Relaxed structures: FeNiSi4

In FeNiSi4, every Ni atom was replaced by Co, Cu or Pt. Each began in the structure of FeNiSi4, and the atoms and the lattice relaxed within its symmetry.

FeNiSi4 (R-3m), relaxed in PBE:
{"group": "R-3m", "cell": {"a": 3.807, "c": 18.751}, "sites": [["Fe", "3b", 0, 0, 0.5], ["Ni", "3a", 0, 0, 0], ["Si", "6c", 0, 0, 0.127], ["Si", "6c", 0, 0, 0.3773]]}

FeCuSi4 (R-3m), relaxed in PBE:
{"group": "R-3m", "cell": {"a": 3.864, "c": 19.117}, "sites": [["Cu", "3a", 0, 0, 0], ["Fe", "3b", 0, 0, 0.5], ["Si", "6c", 0, 0, 0.1309], ["Si", "6c", 0, 0, 0.3813]]}

FePtSi4 (R-3m), held on the lattice of FeNiSi4, relaxed in PBE:
{"group": "R-3m", "cell": {"a": 3.807, "c": 18.751}, "sites": [["Fe", "3b", 0, 0, 0.5], ["Pt", "3a", 0, 0, 0], ["Si", "6c", 0, 0, 0.1328], ["Si", "6c", 0, 0, 0.3841]]}
